Computed properties of Mg4Al3GaAs4O4 (P1)

This crystal was modelled from MgGaNO (Pca21) by replacing N by As, then replacing 75% of the Ga by Al in an ordered pattern.

How was it computed?
The geometry is from r2SCAN (500 eV cutoff). Values from the hybrid HSE06 and PBEsol follow a separate relaxation.

Computing times, on virtual CPUs of a shared Intel Xeon server
Method | k-points | One run
r2SCAN | 4×3×4 | 3.5 min on 1 CPU
PBEsol | 4×3×4 | 87 s on 1 CPU
r2SCAN+D3(BJ) | 4×3×4 | 94 s on 1 CPU
DD-r2SCANH | 2×2×2 | 2.2 min on 1 CPU
HSE06 | 3×2×3 | 3.2 min on 1 CPU
One run is the wall time to compute the 16-atom cell from scratch, at fixed geometry with those k-points, plus any analysis of its bands, orbitals and charges, which differs between methods. One run of DD-r2SCANH leaves out the run for its permittivity. Semilocal runs correct the energies, forces and stresses of HSE06 for a coarse k-mesh, and a single run's time leaves them out.

The HSE06 k-mesh is coarse, which can put its gap about 0.05 eV off.

Where are the atoms?
The crystal is triclinic (P1). Its primitive cell in fractional coordinates:
a, b, c = 6.255, 7.119, 5.996 Å; α, β, γ = 89.83°, 90.06°, 90°
As 0.08 0.652 0.6475
As 0.921 0.3457 0.1419
As 0.4215 0.6554 0.1465
As 0.5759 0.3461 0.6476
O 0.0846 0.103 0.612
O 0.92 0.8853 0.1104
O 0.4196 0.1158 0.1116
O 0.5815 0.8853 0.611
Mg 0.1269 0.0778 0.9506
Mg 0.876 0.9228 0.4537
Mg 0.3728 0.0773 0.4532
Mg 0.6267 0.9243 0.9527
Al 0.0448 0.6595 0.05
Al 0.4564 0.6598 0.5492
Al 0.5433 0.3423 0.0508
Ga 0.9488 0.3476 0.5422

What does the calculation predict?
Band gap (eV): r2SCAN gives 1.72, HSE06 gives 1.98, PBEsol gives 1.06
Formation energy (eV/atom): r2SCAN gives −1.576, HSE06 gives −1.500, PBEsol gives −1.413
Volume per atom (Å³): r2SCAN gives 16.69, HSE06 gives 16.67, PBEsol gives 16.60
Mean static permittivity: r2SCAN gives 11.5
Harmonic-mean electron mass (m_e): r2SCAN gives 0.229, HSE06 gives 0.225

In r2SCAN the gap is indirect; the valence edge is mainly As p. The hybrid DD-r2SCANH in a DFT program disagrees on the band gap, giving 2.50 eV.

What is known of its stability?
At 0 K, r2SCAN finds no imaginary vibration at the zone centre.